Crystal record: Cs2LiAlCl6 (Fm-3m)

This crystal was built from Cs2LiScCl6 (Fm-3m) by replacing Sc by Al.

How was it computed?
The geometry is from HSE06 (VASP, 520 eV cutoff) under symmetry constraints. Single-point runs followed with G0W0@HSE06 (VASP). Values from r2SCAN (VASP) follow a separate relaxation.

Computing times, on virtual CPUs of a shared Intel Xeon server
Method | k-points | One run
HSE06 (VASP) | 3×3×3 | not given
r2SCAN (VASP) | 4×4×4 | not given
SCAN (GPAW) | 4×4×4 | 2.3 min on 2 CPUs
TASK (GPAW) | 4×4×4 | 3.1 min on 2 CPUs
DD-RSH-CAM (VASP) | 2×2×2 | not given
G0W0@HSE06 (VASP) | 2×2×2 | not given
evGW@r2SCAN (VASP) | 2×2×2 | not given
G0W0+BSE (VASP) | 3×3×3 | not given
One run is the wall time to compute the 10-atom cell from scratch, at fixed geometry with those k-points, plus any analysis of its bands, orbitals and charges, which differs between methods. One run of DD-RSH-CAM (VASP) leaves out the run for its permittivity. Semilocal runs correct the energies, forces and stresses of HSE06 (VASP) for a coarse k-mesh, and a single run's time leaves them out. The time of a method with +BSE in its name includes its semilocal bands and screening, but not the run whose gap it borrows.

The G0W0@HSE06 gap is rough, as its basis and k-mesh aren't fully converged.

Where are the atoms?
The crystal is cubic (Fm-3m). Its primitive cell in extended XYZ format, in Å:
10
Lattice="0 5.073 5.073 5.073 0 5.073 5.073 5.073 0" pbc="T T T"
Li 0 0 0
Cl 2.722 5.073 5.073
Cl 7.424 5.073 5.073
Cl 5.073 2.722 5.073
Cl 5.073 7.424 5.073
Cl 5.073 5.073 2.722
Cl 5.073 5.073 7.424
Al 5.073 5.073 5.073
Cs 2.536 2.536 2.536
Cs 7.609 7.609 7.609

Li has 6 Cl at 2.72 Å; Al has 6 Cl at 2.35 Å.

What is known of its stability?
At 0 K, PBEsol in the program VASP finds no imaginary vibration at the zone centre.

What does the calculation predict?
Property | HSE06 | G0W0@HSE06 | r2SCAN
Band gap (eV) | 5.36 | 7.08 | 4.77
Formation energy (eV/atom) | −1.904 | n/a | −2.078
Volume per atom (Å³) | 26.11 | n/a | 25.61
Harmonic-mean electron mass (m_e) | n/a | n/a | 0.537

In HSE06 the gap is direct; the valence edge is mainly Cl p. evGW@r2SCAN tends to overestimate gaps. The self-consistent evGW@r2SCAN in the program VASP gives a band gap of 7.46 eV. LDA in the program GPAW disagrees on the volume per atom, giving 23.29 Å³. Excitons were added by the Bethe-Salpeter equation (G0W0+BSE, in VASP), on PBEsol bands moved rigidly to the gap of G0W0@HSE06. The equation's k-mesh and limited bands can put its refractive index 5% off, or 10% near the absorption edge. Too narrow a borrowed gap puts the excitons too low by as much, and an index too high. In G0W0+BSE, the mean refractive index at 589 nm is 1.78.